Crystal record: Pb2ZnSSe2 (Imm2)

This crystal was derived from Pb2CdSSe2 (Imm2; itself made from PbSe by substitution) by replacing Cd by Zn.

The DFT code relaxed the cell in r2SCAN, with the DFT code's soft PAW datasets, plane waves to 500 eV, Gaussian smearing of 0.1 eV. A copy was also relaxed with the hybrid HSE06, PBEsol and the machine-learned potential PET-MAD-S 1.6.

Computing times, on virtual CPUs of a shared AMD EPYC server
Method | k-points | One run
r2SCAN | 9×9×9 | 2.3 min on 1 CPU
PBEsol | 9×9×9 | 1.7 min on 1 CPU
r2SCAN+SOC | 9×9×9 | 1.9 min on 4 CPUs
HSE06 | 9×9×9 | 72 s on 12 CPUs
PET-MAD-S 1.6 | n/a | under 1 s on 1 CPU
One run is the wall time to compute the 6-atom cell from scratch, at fixed geometry with those k-points, plus any analysis of its bands, orbitals and charges, which differs between methods.

A machine-learned potential finds that this structure, once disturbed, distorts and gains at least 56 meV per atom. Spin-orbit coupling is left out of the properties listed below, though the crystal holds Pb. The formation energy's elemental references include the S8 molecule.

Orthorhombic, Imm2 (No. 44), with a = 3.997 Å, b = 5.972 Å, c = 12.514 Å
S 2b (0, 1/2, 0.3019)
Se 2b (0, 1/2, 0.0294), 2b (1/2, 0, 0.1644)
Zn 2a (0, 0, 0.6757)
Pb 2a (0, 0, 0.9935), 2a (0, 0, 0.3352)

Zn has 2 S at 2.55 and 4 Se at 2.71 to 2.99 Å; Pb has 2 S at 3.01 to 3.12 and 4 Se at 2.93 to 3.15 Å.

Property | r2SCAN | HSE06 | PBEsol | PET-MAD-S 1.6
Band gap (eV) | 0.02 | 0.27 | 0.00 | n/a
Formation energy (eV/atom) | −0.580 | −0.524 | −0.453 | −0.595
Volume per atom (Å³) | 24.89 | 24.92 | 24.00 | 24.84
Highest TO phonon at Γ (cm⁻¹) | 201 | n/a | 198 | 203

At 0 K, r2SCAN finds it unstable, with imaginary vibration at the zone centre (down to 102i cm⁻¹).